Crystal record: La2MoFeSi2 (P-4m2)

The starting structure is that of LaMnSi (P4/nmm), with Mn replaced by equal parts of Mo and Fe in one ordered arrangement.

Structure relaxed by PBE in the program VASP. Relaxed separately: the machine-learned potential SevenNet-0.

Computing times, on virtual CPUs of a shared server
Method | k-points | One run
PBE (VASP) | 10×10×5 | 2.4 min on 6 CPUs
SevenNet-0 | n/a | under 1 s on 1 CPU
One run is the wall time to compute the 6-atom cell from scratch, at fixed geometry with those k-points, plus any analysis of its bands, orbitals and charges, which differs between methods.

A machine-learned potential finds that this structure, once disturbed, distorts and gains at least 16 meV per atom. The density of states is a broadened average over interpolated bands, and can be 20% or more from the value at the Fermi level itself. The spins were started parallel, and another order may lie lower.

Property | PBE | SevenNet-0
Formation energy (eV/atom) | −0.424 | −0.582
Spin moment per atom (μB) | 0.36 | n/a
Volume per atom (Å³) | 21.30 | 21.55
Bulk modulus (GPa) | n/a | 67
Density of states at E_F (states/eV per atom) | 1.14 | n/a

It has no band gap in PBE, and the states at the Fermi level are mainly Fe d, Mo d and La d. PBE in the program GPAW has no result, as it didn't converge within the allowed steps.

At 0 K, SevenNet-0 finds no imaginary vibration in a supercell of 24 atoms.

{"space_group": "P-4m2 (No. 115)", "abc_angstrom": [4.061, 4.061, 7.748], "angles": [90, 90, 90], "sites": [["Si", "2g", 0.5, 0, 0.1891], ["Fe", "1b", 0.5, 0.5, 0], ["Mo", "1a", 0, 0, 0], ["La", "2g", 0, 0.5, 0.336]]}